Computed properties of Sn4ZnSe5 (I4/mmm)

This crystal was derived from Sn4ZnTe5 (I4/mmm; itself made from PbSn4Te5 by substitution) by replacing Te by Se.

Method
Structure relaxed by PBEsol in the program VASP. Relaxed separately: the machine-learned potential MACE-MPA-0.

Computing times, on virtual CPUs of a shared server
Method | k-points | One run
PBEsol (VASP) | 7×7×7 | 4.3 min on 4 CPUs
MACE-MPA-0 | n/a | under 1 s on 1 CPU
One run is the wall time to compute the 10-atom cell from scratch, at fixed geometry with those k-points, plus any analysis of its bands, orbitals and charges, which differs between methods.

A machine-learned potential finds that this structure, once disturbed, distorts and gains at least 50 meV per atom. The density of states is a broadened average over interpolated bands, and can be 20% or more from the value at the Fermi level itself. The orbitals' densities at the program's own Fermi level add up to more than the PBEsol density of states. Two such values in three are over 10% too low, and some by half.

Structure
data_Sn4ZnSe5
_symmetry_space_group_name_H-M 'I4/mmm'
_symmetry_Int_Tables_number 139
_cell_length_a 4.169
_cell_length_b 4.169
_cell_length_c 28.95
_cell_angle_alpha 90
_cell_angle_beta 90
_cell_angle_gamma 90
loop_
_atom_site_label
_atom_site_fract_x
_atom_site_fract_y
_atom_site_fract_z
Zn1 0 0 0
Sn1 0 0 0.4054
Sn2 0 0 0.1998
Se1 0 0 0.0878
Se2 0 0 0.5
Se3 0 0 0.2988

Properties
Method | Formation energy (eV/atom) | Volume per atom (Å³) | Density of states at E_F (states/eV per atom)
PBEsol | −0.401 | 25.16 | 0.09
MACE-MPA-0 | −0.408 | 27.58 | n/a

It has no band gap in PBEsol, and the states at the Fermi level are mainly Se p, Sn p and Sn s.

Stability
At 0 K, MACE-MPA-0 finds it unstable, with imaginary vibration at the zone centre (down to 110i cm⁻¹).